Computed properties of NaYC2O6 (C2)

The starting structure is that of SrCO3 (R32), with Sr replaced by equal parts of Na and Y in one ordered arrangement.

PBE: plane-wave DFT (VASP), gave the structure
HSE06@PBE: hybrid DFT (GPAW), at the PBE geometry
MACE-MPA-0: machine-learned potential, relaxed for itself
r2SCAN: meta-GGA DFT (VASP), at the PBE geometry

Computing times, on virtual CPUs of a shared server
Method | k-points | One run
PBE (VASP) | 6×6×4 | not given
r2SCAN (VASP) | 6×6×4 | not given
HSE06@PBE (GPAW) | 4×4×2 | 3.9 min on 2 CPUs
MACE-MPA-0 | n/a | under 1 s on 1 CPU
One run is the wall time to compute the 10-atom cell from scratch, at fixed geometry with those k-points, plus any analysis of its bands, orbitals and charges, which differs between methods.

The formation energy's elemental references include diamond-cubic C.

The crystal is monoclinic (C2). Its primitive cell in POSCAR format:
NaYC2O6
1.0
3.4985 -2.5499 -0.0006
3.4985 2.5499 -0.0006
-2.7449 0 6.9977
C O Na Y
2 6 1 1
Direct
0.0075 0.009 0.715
0.991 0.9925 0.285
0.9511 0.3168 0.8045
0.6832 0.0489 0.1955
0.2892 0.7983 0.7454
0.0804 0.2429 0.4235
0.7571 0.9196 0.5765
0.2017 0.7108 0.2546
0.4891 0.5109 0
0.5498 0.4502 0.5

Na has 6 O at 2.39 to 2.62 Å.

At 0 K, MACE-MPA-0 finds no imaginary vibration in a supercell of 40 atoms.

Property | Method and value
Band gap (eV) | PBE gives 4.66, HSE06@PBE gives 6.81, r2SCAN gives 5.31
Formation energy (eV/atom) | PBE gives −2.148, MACE-MPA-0 gives −2.285
Volume per atom (Å³) | PBE gives 12.48, MACE-MPA-0 gives 12.50
Bulk modulus (GPa) | MACE-MPA-0 gives 52

In PBE the gap is direct; the valence edge is mainly O p; the conduction edge is mainly Y d and C p.